Relaxed structures: Mg2ZnSSe2

Films of Mg2ZnSSe2 with (100) faces were cut to different thicknesses. Each has the bulk's composition, and bare surfaces. Indices refer to the conventional cell of the ordered crystal (Cmc21). The in-plane lattice was held at the bulk's, and all atoms relaxed.

The (100) surface of Mg2ZnSSe2 (Cmc21), 6.2 Å film, relaxed in HSE06:
12
Lattice="7.0879 0 0 0 6.5859 0 0 0 16.9319" pbc="T T F"
Se 2.198 2.563 6.336
Se 4.89 5.856 6.336
Mg 2.572 0.125 6.778
Mg 4.516 3.418 6.778
S 5.968 2.427 8.466
Zn 1.16 3.274 8.466
S 1.12 5.72 8.466
Zn 5.928 6.567 8.466
Mg 2.572 0.125 10.154
Mg 4.516 3.418 10.154
Se 2.198 2.563 10.596
Se 4.89 5.856 10.596

The (100) surface of Mg2ZnSSe2 (Cmc21), 6.2 Å film, relaxed in PBEsol:
12
Lattice="7.0467 0 0 0 6.5313 0 0 0 16.9319" pbc="T T F"
Se 2.162 2.558 6.34
Se 4.884 5.824 6.34
Mg 2.554 0.119 6.794
Mg 4.493 3.385 6.794
S 5.963 2.386 8.466
Zn 1.159 3.244 8.466
S 1.084 5.652 8.466
Zn 5.888 6.509 8.466
Mg 2.554 0.119 10.138
Mg 4.493 3.385 10.138
Se 2.162 2.558 10.592
Se 4.884 5.824 10.592

The (100) surface of Mg2ZnSSe2 (Cmc21), 6.2 Å film, relaxed in r2SCAN:
12
Lattice="7.0636 0 0 0 6.5744 0 0 0 16.9319" pbc="T T F"
Se 2.184 2.563 6.344
Se 4.88 5.851 6.344
Mg 2.554 0.123 6.774
Mg 4.509 3.41 6.774
S 5.958 2.415 8.466
Zn 1.154 3.27 8.466
S 1.106 5.702 8.466
Zn 5.91 6.558 8.466
Mg 2.554 0.123 10.158
Mg 4.509 3.41 10.158
Se 2.184 2.563 10.588
Se 4.88 5.851 10.588

The (100) surface of Mg2ZnSSe2 (Cmc21), 12.3 Å film, relaxed in HSE06:
24
Lattice="7.0879 0 0 0 6.5859 0 0 0 23.0919" pbc="T T F"
Se 2.208 2.612 6.292
Se 4.88 5.905 6.292
Mg 2.628 0.227 6.908
Mg 4.46 3.52 6.908
Zn 5.984 0.061 8.332
Zn 1.104 3.354 8.332
S 5.988 2.456 8.471
S 1.1 5.749 8.471
Se 2.325 2.507 10.373
Se 4.763 5.8 10.373
Mg 4.81 3.213 10.498
Mg 2.278 6.506 10.498
Mg 1.266 3.213 12.594
Mg 5.822 6.506 12.594
Se 5.869 2.507 12.719
Se 1.219 5.8 12.719
S 2.444 2.456 14.621
S 4.644 5.749 14.621
Zn 2.44 0.061 14.76
Zn 4.648 3.354 14.76
Mg 6.172 0.227 16.184
Mg 0.916 3.52 16.184
Se 5.752 2.612 16.8
Se 1.336 5.905 16.8

The (100) surface of Mg2ZnSSe2 (Cmc21), 12.3 Å film, relaxed in PBEsol:
24
Lattice="7.0467 0 0 0 6.5313 0 0 0 23.0919" pbc="T T F"
Se 2.174 2.614 6.303
Se 4.872 5.879 6.303
Mg 2.626 0.245 6.969
Mg 4.421 3.51 6.969
Zn 5.953 0.062 8.335
Zn 1.094 3.328 8.335
S 5.978 2.419 8.491
S 1.069 5.685 8.491
Se 2.311 2.481 10.345
Se 4.736 5.747 10.345
Mg 4.797 3.164 10.513
Mg 2.25 6.429 10.513
Mg 1.273 3.164 12.579
Mg 5.773 6.429 12.579
Se 5.834 2.481 12.747
Se 1.213 5.747 12.747
S 2.454 2.419 14.601
S 4.592 5.685 14.601
Zn 2.429 0.062 14.757
Zn 4.617 3.328 14.757
Mg 6.149 0.245 16.123
Mg 0.897 3.51 16.123
Se 5.698 2.614 16.789
Se 1.349 5.879 16.789

The (100) surface of Mg2ZnSSe2 (Cmc21), 12.3 Å film, relaxed in r2SCAN:
24
Lattice="7.0636 0 0 0 6.5744 0 0 0 23.0919" pbc="T T F"
Se 2.191 2.612 6.305
Se 4.872 5.899 6.305
Mg 2.612 0.224 6.908
Mg 4.452 3.511 6.908
Zn 5.966 0.062 8.34
Zn 1.098 3.349 8.34
S 5.975 2.444 8.476
S 1.088 5.731 8.476
Se 2.311 2.506 10.37
Se 4.752 5.793 10.37
Mg 4.794 3.21 10.498
Mg 2.269 6.498 10.498
Mg 1.262 3.21 12.594
Mg 5.801 6.498 12.594
Se 5.843 2.506 12.722
Se 1.22 5.793 12.722
S 2.444 2.444 14.616
S 4.62 5.731 14.616
Zn 2.434 0.062 14.752
Zn 4.629 3.349 14.752
Mg 6.144 0.224 16.184
Mg 0.92 3.511 16.184
Se 5.723 2.612 16.787
Se 1.341 5.899 16.787

The (100) surface of Mg2ZnSSe2 (Cmc21), 18.5 Å film, relaxed in HSE06:
36
Lattice="7.0879 0 0 0 6.5859 0 0 0 29.2519" pbc="T T F"
Se 2.205 2.64 6.285
Se 4.883 5.933 6.285
Mg 2.624 0.25 6.88
Mg 4.464 3.543 6.88
Zn 5.983 0.086 8.332
Zn 1.105 3.379 8.332
S 5.985 2.483 8.448
S 1.103 5.776 8.448
Se 2.31 2.542 10.385
Se 4.778 5.835 10.385
Mg 4.794 3.249 10.46
Mg 2.294 6.542 10.46
Mg 1.253 3.234 12.632
Mg 5.835 6.527 12.632
Se 5.867 2.52 12.661
Se 1.221 5.813 12.661
Zn 2.461 0.073 14.626
S 2.459 2.44 14.626
Zn 4.627 3.366 14.626
S 4.629 5.733 14.626
Se 5.867 2.52 16.591
Mg 1.253 3.234 16.619
Se 1.221 5.813 16.591
Mg 5.835 6.527 16.619
Mg 4.794 3.249 18.792
Mg 2.294 6.542 18.792
Se 2.31 2.542 18.867
Se 4.778 5.835 18.867
S 5.985 2.483 20.804
S 1.103 5.776 20.804
Zn 5.983 0.086 20.92
Zn 1.105 3.379 20.92
Mg 2.624 0.25 22.372
Mg 4.464 3.543 22.372
Se 2.205 2.64 22.966
Se 4.883 5.933 22.966

The (100) surface of Mg2ZnSSe2 (Cmc21), 18.5 Å film, relaxed in PBEsol:
36
Lattice="7.0467 0 0 0 6.5313 0 0 0 29.2519" pbc="T T F"
Se 2.169 2.647 6.308
Se 4.878 5.912 6.308
Mg 2.622 0.271 6.944
Mg 4.425 3.536 6.944
Zn 5.952 0.092 8.349
Zn 1.095 3.358 8.349
S 5.974 2.452 8.474
S 1.073 5.717 8.474
Se 2.289 2.525 10.374
Se 4.758 5.79 10.374
Mg 4.774 3.207 10.477
Mg 2.272 6.472 10.477
Mg 1.255 3.188 12.637
Mg 5.792 6.454 12.637
Se 5.826 2.497 12.688
Se 1.221 5.763 12.688
Zn 2.456 0.066 14.626
S 2.463 2.398 14.626
Zn 4.591 3.332 14.626
S 4.584 5.663 14.626
Se 5.826 2.497 16.564
Mg 1.255 3.188 16.615
Se 1.221 5.763 16.564
Mg 5.792 6.454 16.615
Mg 4.774 3.207 18.774
Mg 2.272 6.472 18.774
Se 2.289 2.525 18.878
Se 4.758 5.79 18.878
S 5.974 2.452 20.778
S 1.073 5.717 20.778
Zn 5.952 0.092 20.903
Zn 1.095 3.358 20.903
Mg 2.622 0.271 22.308
Mg 4.425 3.536 22.308
Se 2.169 2.647 22.944
Se 4.878 5.912 22.944

The (100) surface of Mg2ZnSSe2 (Cmc21), 18.5 Å film, relaxed in r2SCAN:
36
Lattice="7.0636 0 0 0 6.5744 0 0 0 29.2519" pbc="T T F"
Se 2.188 2.64 6.306
Se 4.875 5.928 6.306
Mg 2.609 0.248 6.888
Mg 4.455 3.535 6.888
Zn 5.965 0.088 8.347
Zn 1.099 3.375 8.347
S 5.973 2.471 8.461
S 1.091 5.759 8.461
Se 2.296 2.54 10.388
Se 4.767 5.827 10.388
Mg 4.778 3.245 10.468
Mg 2.285 6.532 10.468
Mg 1.249 3.229 12.637
Mg 5.815 6.517 12.637
Se 5.841 2.517 12.672
Se 1.223 5.804 12.672
Zn 2.458 0.074 14.626
S 2.457 2.427 14.626
Zn 4.606 3.361 14.626
S 4.607 5.714 14.626
Se 5.841 2.517 16.58
Mg 1.249 3.229 16.615
Se 1.223 5.804 16.58
Mg 5.815 6.517 16.615
Mg 4.778 3.245 18.784
Mg 2.285 6.532 18.784
Se 2.296 2.54 18.864
Se 4.767 5.827 18.864
S 5.973 2.471 20.791
S 1.091 5.759 20.791
Zn 5.965 0.088 20.905
Zn 1.099 3.375 20.905
Mg 2.609 0.248 22.364
Mg 4.455 3.535 22.364
Se 2.188 2.64 22.946
Se 4.875 5.928 22.946
